Relaxed structures: SmRh2Ge2

Films of SmRh2Ge2 with (100) faces were cut to different thicknesses. Each has the bulk's composition, and bare surfaces. The in-plane lattice was held at the bulk's, and all atoms relaxed.

SmRh2Ge2 (I4/mmm), spin-polarized, relaxed in PBEsol:
{"group": "I4/mmm", "cell": {"a": 4.117, "c": 10.464}, "sites": [["Ge", "4e", 0, 0, 0.3745], ["Rh", "4d", 0, 0.5, 0.25], ["Sm", "2a", 0, 0, 0]]}

The (100) surface of SmRh2Ge2 (I4/mmm), 4.1 Å film, spin-polarized, relaxed in PBEsol:
10
Lattice="10.4634 0 0 0 4.1166 0 0 0 15.0581" pbc="T T F"
Ge 1.376 2.058 6.281
Ge 9.088 2.058 6.281
Rh 2.523 0 6.661
Rh 7.94 0 6.661
Sm 5.232 2.058 6.816
Sm 0 0 8.242
Rh 2.708 2.058 8.397
Rh 7.755 2.058 8.397
Ge 3.856 0 8.777
Ge 6.608 0 8.777

The (100) surface of SmRh2Ge2 (I4/mmm), 8.2 Å film, spin-polarized, relaxed in PBEsol:
20
Lattice="10.4634 0 0 0 4.1166 0 0 0 19.1743" pbc="T T F"
Ge 1.405 2.058 6.378
Ge 9.059 2.058 6.378
Sm 5.232 2.058 6.551
Rh 2.598 0 6.656
Rh 7.866 0 6.656
Sm 0 0 8.346
Ge 3.951 0 8.636
Ge 6.512 0 8.636
Rh 2.662 2.058 8.562
Rh 7.802 2.058 8.562
Ge 1.28 2.058 10.538
Ge 9.183 2.058 10.538
Rh 2.57 0 10.612
Rh 7.893 0 10.612
Sm 5.232 2.058 10.828
Rh 2.634 2.058 12.519
Rh 7.83 2.058 12.519
Sm 0 0 12.624
Ge 3.827 0 12.796
Ge 6.636 0 12.796
